Cubic LiBC4P4 from first principles

LiBC4P4 was derived from LiBC4N4 (P-43m) by replacing N by P.

The geometry is from r2SCAN (our DFT code, 500 eV cutoff) under symmetry constraints. Single-point runs followed with AK13 (VASP). Values from the hybrid HSE06 (VASP) and PBEsol (our DFT code) follow a separate relaxation.

Computing times, on virtual CPUs of a shared AMD EPYC server
Method | k-points | One run
r2SCAN (our DFT code) | 4×4×4 | 34 s on 1 CPU
PBEsol (our DFT code) | 4×4×4 | 11 s on 1 CPU
AK13 (VASP) | 4×4×4 | not given
HSE06 (VASP) | 3×3×3 | not given
One run is the wall time to compute the 10-atom cell from scratch, at fixed geometry with those k-points, plus any analysis of its bands, orbitals and charges, which differs between methods. Semilocal runs correct the energies, forces and stresses of HSE06 (VASP) for a coarse k-mesh, and a single run's time leaves them out.

A machine-learned potential finds that this structure, once disturbed, distorts and gains at least 11 meV per atom. The formation energy's elemental references include diamond-cubic C and orthorhombic P. AK13 is Armiento and Kümmel's GGA for exchange, whose potential mimics the derivative discontinuity, with no correlation. The HSE06 k-mesh is coarse, which can put its gap about 0.05 eV off.

Property | r2SCAN | HSE06 | PBEsol | AK13
Band gap (eV) | 3.30 | 4.06 | 2.92 | 3.57
Formation energy (eV/atom) | 0.774 | 0.837 | 0.940 | n/a
Volume per atom (Å³) | 28.24 | 28.42 | 27.77 | n/a
Mean static permittivity | 3.7 | n/a | 3.9 | n/a
Harmonic-mean electron mass (m_e) | 8.216 | 6.067 | 7.844 | n/a
Harmonic-mean hole mass (m_e) | 3.00 | 2.89 | 2.98 | n/a

In r2SCAN the gap is indirect; the valence edge is mainly P p and C p; the conduction edge is mainly P p and C p.

At 0 K, r2SCAN finds it unstable, with imaginary vibration at the zone centre (down to 29i cm⁻¹). In r2SCAN it is unstable against its elements.

The crystal is cubic (P-43m). Its primitive cell in extended XYZ format, in Å:
10
Lattice="6.5607 0 0 0 6.5607 0 0 0 6.5607" pbc="T T T"
Li 0 0 0
B 3.28 3.28 3.28
C 2.367 2.367 2.367
C 2.367 4.193 4.193
C 4.193 4.193 2.367
C 4.193 2.367 4.193
P 1.474 1.474 1.474
P 1.474 5.086 5.086
P 5.086 5.086 1.474
P 5.086 1.474 5.086

Li has 4 P at 2.55 Å; B has 4 C at 1.58 Å.